Computed properties of IrAu5 (Cmmm)

IrAu5 was built from IrNi5 (Cmmm) by replacing Ni by Au.

Method
VASP relaxed the cell in PBEsol, with PBE PAW potentials (Ir, Au), a 500 eV cutoff, Gaussian smearing of 0.1 eV. That geometry also served for r2SCAN (GPAW). A copy was also relaxed with the machine-learned potential SevenNet-0.

Computing times, on virtual CPUs of a shared Intel Xeon server
Method | k-points | One run
PBEsol (VASP) | 11×11×10 | not given
r2SCAN-L (VASP) | 11×11×10 | not given
r2SCAN (GPAW) | 11×11×10 | 6.2 min on 8 CPUs
SevenNet-0 | n/a | under 1 s on 1 CPU
One run is the wall time to compute the 6-atom cell from scratch, at fixed geometry with those k-points, plus any analysis of its bands, orbitals and charges, which differs between methods.

The density of states is a broadened average over interpolated bands, and can be 20% or more from the value at the Fermi level itself.

Structure
The crystal is orthorhombic (Cmmm). Its primitive cell in extended XYZ format, in Å:
6
Lattice="2.0669 -6.0119 0 2.0669 6.0119 0 0 0 3.9744" pbc="T T T"
Au 0 0 0
Au 2.067 -1.965 0
Au 2.067 1.965 0
Au 2.067 -4.018 1.987
Au 2.067 4.018 1.987
Ir 2.067 0 1.987

Stability
At 0 K, SevenNet-0 finds no imaginary vibration in a supercell of 48 atoms. In PBEsol it is unstable against its elements.

Properties
Property | PBEsol | SevenNet-0 | r2SCAN
Formation energy (eV/atom) | 0.227 | 0.219 | n/a
Volume per atom (Å³) | 16.46 | 17.36 | n/a
Bulk modulus (GPa) | n/a | 156 | n/a
Density of states at E_F (states/eV per atom) | 0.66 | n/a | 0.59

It has no band gap in PBEsol, and the states at the Fermi level are mainly Ir d and Au d.